Relaxed structures: Au2AgIn

Films of Au2AgIn with (100) faces were cut to different thicknesses. Each has the bulk's composition, and bare surfaces. The in-plane lattice was held at the bulk's, and all atoms relaxed.

Au2AgIn (I-4m2), relaxed in PBEsol:
{"group": "I-4m2", "cell": {"a": 4.082, "c": 8.556}, "sites": [["Ag", "2b", 0, 0, 0.5], ["Au", "2a", 0, 0, 0], ["Au", "2d", 0, 0.5, 0.75], ["In", "2c", 0, 0.5, 0.25]]}

The (100) surface of Au2AgIn (I-4m2), 4.1 Å film, relaxed in r2SCAN:
8
Lattice="8.6774 0 0 0 4.1132 0 0 0 15.041" pbc="T T F"
In 6.196 0 6.162
Ag 0.402 2.057 6.33
Au 2.291 0 6.846
Au 4.127 2.057 6.868
Au 8.466 0 8.173
Au 6.63 2.057 8.195
Ag 4.74 0 8.711
In 1.857 2.057 8.879

The (100) surface of Au2AgIn (I-4m2), 4.1 Å film, relaxed in PBEsol:
8
Lattice="8.5564 0 0 0 4.0819 0 0 0 15.041" pbc="T T F"
In 6.196 0 6.225
Ag 0.3 2.041 6.384
Au 2.238 0 6.773
Au 4.101 2.041 6.787
Au 8.379 0 8.254
Au 6.516 2.041 8.268
Ag 4.578 0 8.657
In 1.918 2.041 8.816

The (100) surface of Au2AgIn (I-4m2), 6.1 Å film, relaxed in r2SCAN:
12
Lattice="8.6774 0 0 0 4.1132 0 0 0 17.0819" pbc="T T F"
In 6.433 0 6.257
Ag 0.057 2.057 6.482
Au 2.234 0 6.639
Au 4.281 2.057 6.587
Ag 4.53 0 8.541
Au 8.541 0 8.541
In 2.073 2.057 8.541
Au 6.572 2.057 8.541
Au 2.234 0 10.443
Au 4.281 2.057 10.495
Ag 0.057 2.057 10.6
In 6.433 0 10.825

The (100) surface of Au2AgIn (I-4m2), 6.1 Å film, relaxed in PBEsol:
12
Lattice="8.5564 0 0 0 4.0819 0 0 0 17.0819" pbc="T T F"
In 6.355 0 6.31
Ag 0.047 2.041 6.516
Au 2.192 0 6.63
Au 4.227 2.041 6.597
Ag 4.427 0 8.541
Au 8.454 0 8.541
In 2.069 2.041 8.541
Au 6.469 2.041 8.541
Au 2.192 0 10.452
Au 4.227 2.041 10.485
Ag 0.047 2.041 10.566
In 6.355 0 10.772

The (100) surface of Au2AgIn (I-4m2), 8.2 Å film, relaxed in r2SCAN:
16
Lattice="8.6774 0 0 0 4.1132 0 0 0 19.1229" pbc="T T F"
In 6.303 0 6.261
Ag 0.21 2.057 6.4
Au 2.299 0 6.608
Au 4.356 2.057 6.615
Au 8.483 0 8.248
In 2.209 2.057 8.526
Au 6.456 2.057 8.559
Ag 4.393 0 8.773
Ag 0.054 2.057 10.35
Au 2.117 0 10.564
In 6.547 0 10.596
Au 4.145 2.057 10.875
Au 0.017 0 12.508
Au 6.638 2.057 12.515
Ag 4.549 0 12.723
In 1.965 2.057 12.862

The (100) surface of Au2AgIn (I-4m2), 8.2 Å film, relaxed in PBEsol:
16
Lattice="8.5564 0 0 0 4.0819 0 0 0 19.1229" pbc="T T F"
In 6.292 0 6.337
Ag 0.068 2.041 6.499
Au 2.23 0 6.617
Au 4.276 2.041 6.614
Au 8.473 0 8.427
In 2.138 2.041 8.534
Au 6.416 2.041 8.531
Ag 4.332 0 8.67
Ag 0.054 2.041 10.453
Au 2.138 0 10.592
In 6.416 0 10.589
Au 4.194 2.041 10.696
Au 8.554 0 12.509
Au 6.508 2.041 12.506
Ag 4.346 0 12.624
In 2.014 2.041 12.786

The (100) surface of Au2AgIn (I-4m2), 10.2 Å film, relaxed in r2SCAN:
20
Lattice="8.6774 0 0 0 4.1132 0 0 0 21.1638" pbc="T T F"
In 6.359 0 6.258
Ag 0.046 2.057 6.479
Au 2.277 0 6.598
Au 4.329 2.057 6.581
Au 8.615 0 8.455
In 2.136 2.057 8.509
Au 6.535 2.057 8.51
Ag 4.428 0 8.633
Au 2.121 0 10.582
In 6.574 0 10.582
Ag 0.029 2.057 10.582
Au 4.26 2.057 10.582
Ag 4.428 0 12.531
Au 8.615 0 12.709
In 2.136 2.057 12.654
Au 6.535 2.057 12.654
Au 2.277 0 14.566
Au 4.329 2.057 14.583
Ag 0.046 2.057 14.685
In 6.359 0 14.906

The (100) surface of Au2AgIn (I-4m2), 10.2 Å film, relaxed in PBEsol:
20
Lattice="8.5564 0 0 0 4.0819 0 0 0 21.1638" pbc="T T F"
In 6.298 0 6.35
Ag 0.042 2.041 6.525
Au 2.231 0 6.611
Au 4.261 2.041 6.613
Au 8.512 0 8.493
In 2.109 2.041 8.53
Au 6.44 2.041 8.53
Ag 4.346 0 8.642
Au 2.098 0 10.582
In 6.472 0 10.582
Ag 0.021 2.041 10.582
Au 4.218 2.041 10.582
Ag 4.346 0 12.522
In 2.109 2.041 12.634
Au 6.44 2.041 12.634
Au 8.512 0 12.671
Au 2.231 0 14.553
Ag 0.042 2.041 14.639
Au 4.261 2.041 14.551
In 6.298 0 14.814
